Tetragonal La3FeAl2O9 from first principles

The starting structure is that of LaAlO3 (Pm-3m), with 1/3 of the Al replaced by Fe in one ordered arrangement.

The geometry is from PBE (VASP, 520 eV cutoff) under symmetry constraints. Values from the machine-learned potential CHGNet 0.3.0 follow a separate relaxation.

Computing times, on virtual CPUs of a shared server
Method | k-points | One run
PBE (VASP) | 9×9×3 | 2.6 min on 8 CPUs
CHGNet 0.3.0 | n/a | under 1 s on 1 CPU
One run is the wall time to compute the 15-atom cell from scratch, at fixed geometry with those k-points, plus any analysis of its bands, orbitals and charges, which differs between methods.

PBE often misses the gap of magnetic compounds like this one. The density of states is a broadened average over interpolated bands, and can be 20% or more from the value at the Fermi level itself. The spins were started parallel, and another order may lie lower. A review of the runs doubts the spin moment per atom from PBE (VASP), as the k-mesh, or the interpolation on it, may be too coarse.

Tetragonal, P4/mmm (No. 123), with a = 3.815 Å, c = 11.523 Å
O 4i (0, 1/2, 0.3348), 2g (0, 0, 0.1704), 2f (0, 1/2, 0), 1b (0, 0, 1/2)
Al 2g (0, 0, 0.3356)
Fe 1a (0, 0, 0)
La 2h (1/2, 1/2, 0.1670), 1d (1/2, 1/2, 1/2)

Formation energy (eV/atom): PBE gives −2.987
Spin moment per atom (μB): PBE gives 0.16
Volume per atom (Å³): PBE gives 11.18, CHGNet 0.3.0 gives 11.48
Bulk modulus (GPa): CHGNet 0.3.0 gives 178
Density of states within 0.4 eV of E_F (states/eV per atom): PBE gives 0.19

It has no band gap in PBE, and the states at the Fermi level are mainly Fe d. PBE in the program GPAW has no result, as it didn't converge within the allowed steps.

At 0 K, CHGNet 0.3.0 finds it unstable, with imaginary vibration at the zone centre (down to 97i cm⁻¹).